Computed properties of Mg3CdCu6Si2 (P3m1)

Mg3CdCu6Si2 was derived from Mg2Cu3Si (P63/mmc) by replacing 25% of the Mg by Cd in an ordered pattern.

The geometry is from r2SCAN (VASP, 500 eV cutoff) under symmetry constraints. Values from the machine-learned potential MACE-MPA-0 follow a separate relaxation.

Computing times, on virtual CPUs of a shared Intel Xeon server
Method | k-points | One run
r2SCAN (VASP) | 7×7×4 | not given
r2SCAN (GPAW) | 7×7×4 | 11 min on 8 CPUs
TM (VASP) | 7×7×4 | not given
HSE06 (VASP) | 6×6×4 | not given
MACE-MPA-0 | n/a | under 1 s on 1 CPU
One run is the wall time to compute the 12-atom cell from scratch, at fixed geometry with those k-points, plus any analysis of its bands, orbitals and charges, which differs between methods. HSE06 (VASP) takes its exact exchange from every second k-point along each axis.

In a related crystal, the density of states within 0.4 eV of E_F still moved on a denser k-mesh. The density of states is a broadened average over interpolated bands, and can be 20% or more from the value at the Fermi level itself. The k-mesh alone can make changes of about 3% in the density of states, so its trend here is hardly resolved.

Property | r2SCAN | MACE-MPA-0
Formation energy (eV/atom) | −0.193 | −0.182
Volume per atom (Å³) | 14.10 | 14.60
Bulk modulus (GPa) | n/a | 95
Density of states within 0.4 eV of E_F (states/eV per atom) | 0.21 | n/a

It has no band gap in r2SCAN, and the states at the Fermi level are mainly Cu d and Cu p. It has none in HSE06 either.

At 0 K, MACE-MPA-0 finds no imaginary vibration in a supercell of 48 atoms. Its r2SCAN energy of mixing from Mg2Cu3Si and Cd2Cu3Si in the P63/mmc structure is −6 meV/atom.

The crystal is trigonal (P3m1). Its primitive cell in fractional coordinates:
a, b, c = 4.999, 4.999, 7.818 Å; α, β, γ = 90°, 90°, 120°
Cd 0.3333 0.6667 0.0643
Mg 0.6667 0.3333 0.9394
Mg 0.6667 0.3333 0.5615
Mg 0.3333 0.6667 0.4385
Si 0 0 0.9981
Si 0 0 0.4995
Cu 0.8318 0.6635 0.251
Cu 0.168 0.3361 0.7485
Cu 0.168 0.832 0.7485
Cu 0.8318 0.1682 0.251
Cu 0.3365 0.1682 0.251
Cu 0.6639 0.832 0.7485